Relaxed structures: Ru2O5

Films of Ru2O5 were cut with (001) or (100) faces. Each has the bulk's composition, and bare surfaces. The in-plane lattice was held at the bulk's, and all atoms relaxed.

Ru2O5 (C2/m), relaxed in BEEF-vdW (VASP):
{"group": "C2/m", "cell": {"a": 9.554, "b": 3.9, "c": 6.063, "beta": 125.64}, "sites": [["O", "2a", 0, 0, 0], ["O", "4i", 0.1336, 0, 0.5357], ["O", "4i", 0.152, 0.5, 0.8799], ["Ru", "4i", 0.0934, 0, 0.8047]]}

Ru2O5 (C2/m), relaxed in r2SCAN+SOC (our DFT code):
{"group": "C2/m", "cell": {"a": 9.425, "b": 3.853, "c": 5.992, "beta": 125.98}, "sites": [["O", "2a", 0, 0, 0], ["O", "4i", 0.1344, 0, 0.5376], ["O", "4i", 0.1506, 0.5, 0.879], ["Ru", "4i", 0.0936, 0, 0.8051]]}

Ru2O5 (C2/m), relaxed in WC (SIESTA):
{"group": "C2/m", "cell": {"a": 9.474, "b": 3.844, "c": 6.017, "beta": 125.96}, "sites": [["O", "2a", 0, 0, 0], ["O", "4i", 0.1341, 0, 0.5358], ["O", "4i", 0.1519, 0.5, 0.8798], ["Ru", "4i", 0.0933, 0, 0.8046]]}

The (001) surface of Ru2O5 (C2/m), 9.7 Å film, relaxed in r2SCAN (our DFT code):
14
Lattice="3.8517 0 0 -1.9259 4.7111 0 0 0 22.3547" pbc="T T F"
O 0 1.54 6.192
Ru 0 1.886 7.828
O 1.926 1.594 8.141
O 0 3.441 8.69
O 0 0.6 9.286
Ru 1.926 0.333 9.698
O 1.926 1.642 11.005
O 0 4.095 11.349
Ru 1.926 0.693 12.656
O 0 0.425 13.069
O 1.926 2.295 13.665
O 0 4.143 14.213
Ru 1.926 3.851 14.526
O 1.926 4.197 16.162

The (001) surface of Ru2O5 (C2/m), 9.7 Å film, relaxed in PBEsol (our DFT code):
14
Lattice="3.832 0 0 -1.916 4.7372 0 0 0 22.3547" pbc="T T F"
O 0 1.666 6.174
Ru 0 1.913 7.834
O 1.916 1.577 8.14
O 0 3.455 8.733
O 0 0.607 9.293
Ru 1.916 0.323 9.701
O 1.916 1.642 11
O 0 4.126 11.354
Ru 1.916 0.708 12.654
O 0 0.424 13.062
O 1.916 2.314 13.622
O 0 4.192 14.215
Ru 1.916 3.856 14.521
O 1.916 4.103 16.181

The (001) surface of Ru2O5 (C2/m), 9.7 Å film, relaxed in BEEF-vdW (VASP):
14
Lattice="3.8991 0 0 -1.9496 4.7763 0 0 0 22.3547" pbc="T T F"
O 0 1.628 6.102
Ru 0 1.943 7.767
O 1.95 1.619 8.092
O 0 3.509 8.649
O 0 0.637 9.253
Ru 1.95 0.35 9.677
O 1.95 1.666 11.012
O 0 4.15 11.343
Ru 1.95 0.69 12.677
O 0 0.403 13.101
O 1.95 2.307 13.706
O 0 4.197 14.263
Ru 1.95 3.873 14.588
O 1.95 4.188 16.252

The (001) surface of Ru2O5 (C2/m), 9.7 Å film, relaxed in r2SCAN+SOC (our DFT code):
14
Lattice="3.8534 0 0 -1.9267 4.7143 0 0 0 22.3547" pbc="T T F"
O 0 1.536 6.196
Ru 0 1.889 7.831
O 1.927 1.601 8.144
O 0 3.449 8.682
O 0 0.602 9.285
Ru 1.927 0.336 9.699
O 1.927 1.642 11.008
O 0 4.098 11.346
Ru 1.927 0.691 12.656
O 0 0.424 13.07
O 1.927 2.291 13.673
O 0 4.14 14.21
Ru 1.927 3.852 14.524
O 1.927 4.205 16.158

The (001) surface of Ru2O5 (C2/m), 9.7 Å film, relaxed in WC (SIESTA):
14
Lattice="3.8435 0 0 -1.9218 4.739 0 0 0 22.3547" pbc="T T F"
O 0 1.647 6.132
Ru 0 1.883 7.813
O 1.922 1.535 8.113
O 0 3.42 8.744
O 0 0.576 9.288
Ru 1.922 0.3 9.699
O 1.922 1.654 10.981
O 0 4.117 11.373
Ru 1.922 0.732 12.655
O 0 0.456 13.067
O 1.922 2.35 13.61
O 0 4.236 14.241
Ru 1.922 3.888 14.542
O 1.922 4.123 16.222

The (100) surface of Ru2O5 (C2/m), 7.7 Å film, relaxed in r2SCAN (our DFT code):
14
Lattice="3.8517 0 0 0 5.9904 0 0 0 19.1794" pbc="T T F"
O 1.926 0.822 6.629
O 0 4.866 6.723
Ru 1.926 5.002 6.995
O 1.926 3.261 7.684
Ru 1.926 1.631 8.382
O 1.926 5.742 8.686
O 0 1.672 8.84
O 1.926 1.963 10.339
O 0 3.884 10.494
Ru 0 2.004 10.797
O 0 0.374 11.495
Ru 0 4.624 12.185
O 1.926 4.76 12.456
O 0 2.813 12.55

The (100) surface of Ru2O5 (C2/m), 7.7 Å film, relaxed in PBEsol (our DFT code):
14
Lattice="3.832 0 0 0 5.9774 0 0 0 19.1794" pbc="T T F"
O 1.916 0.81 6.63
O 0 4.846 6.706
Ru 1.916 4.973 6.986
O 1.916 3.246 7.669
Ru 1.916 1.612 8.375
O 1.916 5.715 8.679
O 0 1.659 8.847
O 1.916 1.968 10.332
O 0 3.89 10.5
Ru 0 2.016 10.804
O 0 0.382 11.51
Ru 0 4.632 12.194
O 0 2.818 12.549
O 1.916 4.759 12.473

The (100) surface of Ru2O5 (C2/m), 7.7 Å film, relaxed in BEEF-vdW (VASP):
14
Lattice="3.8991 0 0 0 6.0631 0 0 0 19.1794" pbc="T T F"
O 1.95 0.809 6.578
O 0 4.884 6.622
Ru 1.95 5.041 6.938
O 1.95 3.277 7.642
Ru 1.95 1.631 8.359
O 1.95 5.789 8.657
O 0 1.678 8.839
O 1.95 2.001 10.341
O 0 3.953 10.523
Ru 0 2.048 10.821
O 0 0.403 11.537
Ru 0 4.702 12.241
O 0 2.87 12.601
O 1.95 4.859 12.557

The (100) surface of Ru2O5 (C2/m), 7.7 Å film, relaxed in r2SCAN+SOC (our DFT code):
14
Lattice="3.8534 0 0 0 5.9953 0 0 0 19.1794" pbc="T T F"
O 1.927 0.822 6.632
O 0 4.871 6.728
Ru 1.927 5.007 7
O 1.927 3.265 7.687
Ru 1.927 1.633 8.383
O 1.927 5.749 8.69
O 0 1.673 8.84
O 1.927 1.965 10.34
O 0 3.885 10.489
Ru 0 2.005 10.797
O 0 0.374 11.493
Ru 0 4.627 12.18
O 0 2.817 12.548
O 1.927 4.763 12.451

The (100) surface of Ru2O5 (C2/m), 7.7 Å film, relaxed in WC (SIESTA):
14
Lattice="3.8435 0 0 0 6.0175 0 0 0 19.1794" pbc="T T F"
O 1.922 0.81 6.622
O 0 4.881 6.721
Ru 1.922 5.004 6.993
O 1.922 3.266 7.668
Ru 1.922 1.615 8.373
O 1.922 5.752 8.703
O 0 1.664 8.843
O 1.922 1.988 10.337
O 0 3.917 10.477
Ru 0 2.037 10.807
O 0 0.386 11.511
Ru 0 4.665 12.187
O 1.922 4.788 12.458
O 0 2.842 12.558
